Orthorhombic Zn3SiTe from first principles

This crystal was modelled from Zn3CSe (Cmme; itself made from Zn3P2 by substitution) by replacing Se by Te, then replacing C by Si.

Method
The geometry is from LDA (VASP, 520 eV cutoff) under symmetry constraints. Values from the machine-learned potential PET-MAD-S 1.6 follow a separate relaxation.

Computing times, on virtual CPUs of a shared server
Method | k-points | One run
LDA (VASP) | 10×8×5 | 2 min on 1 CPU
PET-MAD-S 1.6 | n/a | under 1 s on 1 CPU
One run is the wall time to compute the 5-atom cell from scratch, at fixed geometry with those k-points, plus any analysis of its bands, orbitals and charges, which differs between methods.

The cell's proportions changed by 43% as it relaxed. A machine-learned potential finds that this structure, once disturbed, distorts and gains at least 127 meV per atom. The density of states is a broadened average over interpolated bands, and can be 20% or more from the value at the Fermi level itself.

Properties
Property | Method and value
Formation energy (eV/atom) | LDA gives 0.234, PET-MAD-S 1.6 gives 0.171
Volume per atom (Å³) | LDA gives 20.54, PET-MAD-S 1.6 gives 22.38
Bulk modulus (GPa) | PET-MAD-S 1.6 gives 47
Density of states at E_F (states/eV per atom) | LDA gives 0.30

It has no band gap in LDA.

Stability
At 0 K, PET-MAD-S 1.6 finds it unstable, with imaginary vibration at the zone centre (down to 120i cm⁻¹). In LDA it is unstable against its elements.

Structure
The crystal is orthorhombic (Pmmm). Its primitive cell in JSON:
{"lattice_angstrom": [[3.8171, 0.0, 0.0], [0.0, 4.7733, 0.0], [0.0, 0.0, 5.6367]], "species": ["Si", "Zn", "Zn", "Zn", "Te"], "fractional": [[0.0, 0.0, 0.0], [0.0, 0.5, 0.0], [0.5, 0.0, 0.2653], [0.5, 0.0, 0.7347], [0.5, 0.5, 0.5]]}